Relaxed structures: Ta3WCo8

One point defect at a time was put into Ta3WCo8: Co vacancy (site 3 of 4); Ta vacancy (next to 12 Co and 4 Ta); Ta vacancy (next to 12 Co, 3 Ta and 1 W). The perfect cell has 36 atoms. Its lattice was held, and the atoms relaxed.

Ta3WCo8 (P3m1), relaxed in PBEsol:
{"group": "P3m1", "cell": {"a": 4.678, "c": 7.634}, "sites": [["Co", "1a", 0, 0, 0.0005], ["Co", "1a", 0, 0, 0.4998], ["Co", "3d", 0.1675, 0.3349, 0.749], ["Co", "3d", 0.3362, 0.1681, 0.2508], ["Ta", "1b", "1/3", "2/3", 0.0679], ["Ta", "1b", "1/3", "2/3", 0.4402], ["Ta", "1c", "2/3", "1/3", 0.9278], ["W", "1c", "2/3", "1/3", 0.5645]]}

A neutral Co vacancy (site 3 of 4) in Ta3WCo8 (P3m1), 36-atom cell, spin-polarized, relaxed in PBEsol:
{"group": "P31m", "cell": {"a": 8.102, "c": 7.634}, "sites": [["Co", "1a", 0, 0, 0.0004], ["Co", "2b", "1/3", "2/3", 0.4984], ["Co", "2b", "1/3", "2/3", 0.999], ["Co", "3c", 0, 0.163, 0.2703], ["Co", "3c", 0, 0.8354, 0.745], ["Co", "6d", 0.165, 0.6672, 0.7461], ["Co", "6d", 0.1667, 0.4968, 0.2473], ["Ta", "3c", 0, 0.3211, 0.5614], ["Ta", "3c", 0, 0.3413, 0.9357], ["Ta", "3c", 0, 0.6739, 0.0668], ["W", "3c", 0, 0.651, 0.4354]]}

A neutral Co vacancy (site 3 of 4) in Ta3WCo8 (P3m1), 36-atom cell, spin-polarized, relaxed in r2SCAN (doubtful):
{"group": "P31m", "cell": {"a": 8.124, "c": 7.669}, "sites": [["Co", "1a", 0, 0, 0.0021], ["Co", "2b", "1/3", "2/3", 0.0021], ["Co", "2b", "1/3", "2/3", 0.5014], ["Co", "3c", 0, 0.1654, 0.7391], ["Co", "3c", 0, 0.8334, 0.2602], ["Co", "6d", 0.1631, 0.6675, 0.2493], ["Co", "6d", 0.164, 0.4949, 0.7512], ["Ta", "3c", 0, 0.3307, 0.4446], ["Ta", "3c", 0, 0.3328, 0.065], ["Ta", "3c", 0, 0.6672, 0.9287], ["W", "3c", 0, 0.6633, 0.5585]]}

A neutral Ta vacancy (next to 12 Co and 4 Ta) in Ta3WCo8 (P3m1), 36-atom cell, spin-polarized, relaxed in PBEsol:
{"group": "P31m", "cell": {"a": 8.102, "c": 7.634}, "sites": [["Co", "3c", 0, 0.4973, 0.7491], ["Co", "3c", 0, 0.6604, 0.9989], ["Co", "3c", 0, 0.6655, 0.5003], ["Co", "3c", 0, 0.835, 0.2588], ["Co", "6d", 0.1669, 0.3375, 0.7484], ["Co", "6d", 0.167, 0.6634, 0.2499], ["Ta", "1a", 0, 0, 0.5878], ["Ta", "2b", "1/3", "2/3", 0.5629], ["Ta", "2b", "1/3", "2/3", 0.9425], ["Ta", "3c", 0, 0.3025, 0.0588], ["W", "3c", 0, 0.3353, 0.4273]]}

A neutral Ta vacancy (next to 12 Co and 4 Ta) in Ta3WCo8 (P3m1), 36-atom cell, spin-polarized, relaxed in r2SCAN (doubtful):
{"group": "P31m", "cell": {"a": 8.124, "c": 7.669}, "sites": [["Co", "3c", 0, 0.4939, 0.2494], ["Co", "3c", 0, 0.6618, 0.0025], ["Co", "3c", 0, 0.6638, 0.5006], ["Co", "3c", 0, 0.8371, 0.7466], ["Co", "6d", 0.1638, 0.3316, 0.2493], ["Co", "6d", 0.1681, 0.6623, 0.752], ["Ta", "1a", 0, 0, 0.4255], ["Ta", "2b", "1/3", "2/3", 0.0587], ["Ta", "2b", "1/3", "2/3", 0.4462], ["Ta", "3c", 0, 0.3065, 0.9365], ["W", "3c", 0, 0.3311, 0.5605]]}

A neutral Ta vacancy (next to 12 Co, 3 Ta and 1 W) in Ta3WCo8 (P3m1), 36-atom cell, spin-polarized, relaxed in PBEsol:
{"group": "P31m", "cell": {"a": 8.102, "c": 7.634}, "sites": [["Co", "3c", 0, 0.1648, 0.7416], ["Co", "3c", 0, 0.3372, 0.5015], ["Co", "3c", 0, 0.3403, 0.9997], ["Co", "3c", 0, 0.5024, 0.25], ["Co", "6d", 0.1667, 0.8316, 0.2536], ["Co", "6d", 0.1685, 0.504, 0.7513], ["Ta", "2b", "1/3", "2/3", 0.0617], ["Ta", "3c", 0, 0.6648, 0.5662], ["Ta", "3c", 0, 0.6997, 0.9461], ["W", "1a", 0, 0, 0.4046], ["W", "2b", "1/3", "2/3", 0.4275]]}

A neutral Ta vacancy (next to 12 Co, 3 Ta and 1 W) in Ta3WCo8 (P3m1), 36-atom cell, spin-polarized, relaxed in r2SCAN (doubtful):
{"group": "P31m", "cell": {"a": 8.124, "c": 7.669}, "sites": [["Co", "3c", 0, 0.1629, 0.2529], ["Co", "3c", 0, 0.3374, 0.4996], ["Co", "3c", 0, 0.3389, 0.9993], ["Co", "3c", 0, 0.5063, 0.7513], ["Co", "6d", 0.1633, 0.8344, 0.751], ["Co", "6d", 0.1688, 0.5061, 0.2483], ["Ta", "2b", "1/3", "2/3", 0.9351], ["Ta", "3c", 0, 0.669, 0.4435], ["Ta", "3c", 0, 0.6948, 0.0577], ["W", "1a", 0, 0, 0.5757], ["W", "2b", "1/3", "2/3", 0.559]]}
